Relaxed structures: Sb4SeTe5

One point defect at a time was put into Sb4SeTe5: Sb vacancy (site 2 of 4); Te-on-Sb antisite (site 4 of 4); Se-on-Te antisite (site 4 of 5). The perfect cell has 30 atoms. Its lattice was held, and the atoms relaxed.

A neutral Sb vacancy (site 2 of 4) in Sb4SeTe5 (Imm2), 30-atom cell, relaxed in r2SCAN:
29
Lattice="4.3697 6.2561 0 8.7393 -6.2561 0 -2.1848 -3.128 -11.3045" pbc="T T T"
Te 4.332 -3.223 -11.25
Te 0.038 -3.033 -11.25
Sb 6.545 -0.164 -8.956
Sb 2.194 0.164 -8.956
Te 6.593 -3.134 -8.767
Te 10.886 -3.122 -8.767
Te 2.185 -3.128 -8.73
Te 0.039 0.004 -6.965
Te 8.7 -0.004 -6.965
Te 4.37 0 -6.779
Sb 4.363 -3.179 -6.732
Sb 8.739 -3.128 -6.709
Sb 4.376 3.179 -6.732
Se 2.185 -3.128 -4.537
Sb 2.147 -0.192 -4.513
Sb 6.592 0.192 -4.513
Sb 6.554 -6.256 -4.439
Se 6.728 -3.304 -4.325
Se 10.75 -2.952 -4.325
Sb 8.739 -3.128 -2.52
Te 4.37 0 -2.537
Te 8.717 -6.273 -2.398
Te 8.762 0.017 -2.398
Sb 4.411 -3.098 -2.293
Sb 4.328 3.098 -2.293
Te 6.554 3.128 -0.301
Te 6.417 -3.024 -0.088
Te 10.924 0 -0.062
Te 2.322 3.024 -0.088

A neutral Sb vacancy (site 2 of 4) in Sb4SeTe5 (Imm2), 30-atom cell, relaxed in PBEsol:
29
Lattice="4.3275 6.1722 0 8.6551 -6.1722 0 -2.1638 -3.0861 -11.1108" pbc="T T T"
Te 8.655 -3.086 -11.088
Te -0.004 -3.054 -11.049
Te 4.331 -3.118 -11.049
Sb 6.525 -0.112 -8.883
Sb 2.13 0.112 -8.883
Te 2.164 -3.086 -8.646
Te 6.509 -3.104 -8.631
Te 10.801 -3.068 -8.631
Te 8.646 -6.165 -6.742
Te 4.328 0 -6.746
Te 8.664 -0.008 -6.742
Sb 4.346 -3.119 -6.567
Sb 4.309 3.119 -6.567
Sb 8.655 -3.086 -6.54
Sb 2.13 -0.103 -4.457
Sb 6.525 0.103 -4.457
Sb 6.491 -6.172 -4.421
Se 2.164 -3.086 -4.394
Se 6.498 -3.168 -4.349
Se 10.812 -3.004 -4.349
Sb 8.655 -3.086 -2.415
Te 4.328 0 -2.402
Sb 4.375 -3.07 -2.331
Te 0.005 0.006 -2.335
Te 8.65 -0.006 -2.335
Sb 4.28 3.07 -2.331
Te 6.476 -3.066 -0.151
Te 2.18 3.066 -0.151
Te 6.491 3.086 -0.103

A neutral Te-on-Sb antisite (site 4 of 4) in Sb4SeTe5 (Imm2), 30-atom cell, relaxed in r2SCAN:
30
Lattice="4.3697 6.2561 0 8.7393 -6.2561 0 -2.1848 -3.128 -11.3045" pbc="T T T"
Te 8.739 -3.128 -11.231
Sb 6.554 -6.256 -9.017
Sb 2.134 -0.028 -9.023
Sb 6.606 0.028 -9.023
Te 2.185 -3.128 -8.826
Te 6.561 -3.139 -8.684
Te 10.917 -3.117 -8.684
Te 4.37 0 -6.988
Te 0.006 -0.001 -6.903
Te 8.733 0.001 -6.903
Sb 4.34 -3.121 -6.709
Sb 4.399 3.121 -6.709
Sb 8.739 -3.128 -6.643
Te 6.554 -6.256 -4.459
Se 6.371 -2.762 -4.45
Sb 6.515 -0.083 -4.481
Sb 2.224 0.083 -4.481
Se 2.368 2.762 -4.45
Se 2.185 -3.128 -4.268
Sb 4.317 -3.105 -2.448
Te 0.038 -0.001 -2.399
Te 4.37 0 -2.382
Te 8.702 0.001 -2.399
Sb 4.422 3.105 -2.448
Sb 8.739 -3.128 -2.298
Te 6.631 -3.227 -0.196
Te 10.847 -3.029 -0.196
Te 2.085 -0.081 -0.084
Te 6.655 0.081 -0.084
Te 6.554 3.128 -0.091

A neutral Te-on-Sb antisite (site 4 of 4) in Sb4SeTe5 (Imm2), 30-atom cell, relaxed in PBEsol:
30
Lattice="4.3275 6.1722 0 8.6551 -6.1722 0 -2.1638 -3.0861 -11.1108" pbc="T T T"
Te 8.655 -3.086 -11.038
Sb 6.491 -6.172 -8.924
Sb 2.143 -0.01 -8.903
Sb 6.512 0.01 -8.903
Te 2.164 -3.086 -8.626
Te 6.483 -3.092 -8.611
Te 2.172 3.092 -8.611
Te 0.008 -0.001 -6.777
Te 4.328 0 -6.766
Te 8.647 0.001 -6.777
Sb 4.31 -3.083 -6.518
Sb 8.655 -3.086 -6.527
Sb 4.345 3.083 -6.518
Te 6.491 -6.172 -4.419
Se 6.496 -2.79 -4.379
Sb 6.498 -0.053 -4.435
Sb 2.157 0.053 -4.435
Se 2.159 2.79 -4.379
Se 2.164 -3.086 -4.329
Sb 4.305 -3.07 -2.398
Sb 8.655 -3.086 -2.355
Sb 4.35 3.07 -2.398
Te 0.002 -0.005 -2.308
Te 4.328 0 -2.337
Te 8.653 0.005 -2.308
Te 6.491 3.086 -0.159
Te 6.498 -3.118 -0.134
Te 10.812 -3.055 -0.134
Te 2.121 -0.028 -0.017
Te 6.534 0.028 -0.017

A neutral Se-on-Te antisite (site 4 of 5) in Sb4SeTe5 (Imm2), 30-atom cell, relaxed in r2SCAN:
30
Lattice="4.3697 6.2561 0 8.7393 -6.2561 0 -2.1848 -3.128 -11.3045" pbc="T T T"
Te 8.674 -6.028 -11.264
Te 4.435 -0.228 -11.264
Te 8.727 -3.169 -11.248
Te 4.382 -3.087 -11.248
Sb 2.185 0 -9.133
Sb 6.437 -6.276 -8.986
Sb 6.672 0.019 -8.986
Te 2.173 -3.106 -8.806
Te 2.196 3.106 -8.806
Te 6.554 -3.128 -8.62
Te 8.577 -6.269 -7.004
Te 4.532 0.013 -7.004
Sb 4.37 3.128 -6.788
Sb 8.721 -3.16 -6.656
Sb 4.388 -3.096 -6.656
Te 8.739 0 -6.741
Sb 2.185 0 -4.49
Sb 6.596 -6.385 -4.446
Se 6.554 -3.128 -4.407
Sb 6.513 0.129 -4.446
Se 6.364 2.883 -4.334
Se 2.375 3.373 -4.334
Sb 4.37 3.128 -2.459
Sb 4.543 -3.161 -2.392
Sb 8.566 -3.095 -2.392
Te 0.147 0.014 -2.442
Te 4.222 -0.014 -2.442
Te 8.739 0 -2.426
Se 6.554 -3.128 -0.632
Te 2.185 0 -0.018

A neutral Se-on-Te antisite (site 4 of 5) in Sb4SeTe5 (Imm2), 30-atom cell, relaxed in PBEsol:
30
Lattice="4.3275 6.1722 0 8.6551 -6.1722 0 -2.1638 -3.0861 -11.1108" pbc="T T T"
Te 0 -3.086 -11.075
Te 4.343 -3.111 -11.07
Te 8.64 -3.061 -11.07
Sb 6.361 -6.176 -8.955
Sb 6.621 0.004 -8.955
Sb 2.164 0 -8.927
Te 2.161 -3.086 -8.656
Te 2.166 3.086 -8.656
Te 6.491 -3.086 -8.565
Te 8.541 -6.176 -6.84
Te 4.442 0.004 -6.84
Te 8.655 0 -6.652
Sb 4.328 3.086 -6.564
Sb 4.331 -3.077 -6.516
Sb 8.652 -3.095 -6.516
Sb 2.164 0 -4.458
Sb 6.516 -6.216 -4.414
Se 6.491 -3.086 -4.351
Sb 6.467 0.044 -4.414
Se 2.081 -3.134 -4.311
Se 2.247 3.134 -4.311
Sb 4.328 3.086 -2.393
Sb 4.429 -3.101 -2.323
Sb 8.554 -3.071 -2.323
Te 0.075 0.006 -2.345
Te 4.253 -0.006 -2.345
Te 8.655 0 -2.346
Se 6.491 -3.086 -0.423
Te 10.765 -2.929 -0.023
Te 6.545 2.929 -0.023
